Relaxed structures: GaP

Biaxial strain was applied to GaP in the (10-10) plane. Positive strain is tensile. The atoms and the rest of the lattice relaxed, so that the only stress is the imposed one.

GaP (P63mc), -0.8% biaxial strain in the (10-10) plane, relaxed in PBE (VASP):
{"group": "Cmc2_1", "cell": {"a": 3.849, "b": 6.749, "c": 6.343}, "sites": [["Ga", "4a", 0, 0.3333, 0.9996], ["P", "4a", 0, 0.3347, 0.3744]]}

GaP (P63mc), +0.8% biaxial strain in the (10-10) plane, relaxed in PBE (VASP):
{"group": "Cmc2_1", "cell": {"a": 3.911, "b": 6.694, "c": 6.445}, "sites": [["Ga", "4a", 0, 0.3335, 0.0003], ["P", "4a", 0, 0.332, 0.3737]]}

GaP (P63mc), +1.6% biaxial strain in the (10-10) plane, relaxed in PBE (VASP):
{"group": "Cmc2_1", "cell": {"a": 3.942, "b": 6.668, "c": 6.496}, "sites": [["Ga", "4a", 0, 0.3336, 0.4994], ["P", "4a", 0, 0.3308, 0.1266]]}

GaP (P63mc), +1.6% biaxial strain in the (10-10) plane, other dimensions held, relaxed in PBE (VASP):
{"group": "Cmc2_1", "cell": {"a": 3.942, "b": 6.72, "c": 6.496}, "sites": [["Ga", "4a", 0, 0.3336, 0.4997], ["P", "4a", 0, 0.3316, 0.1263]]}
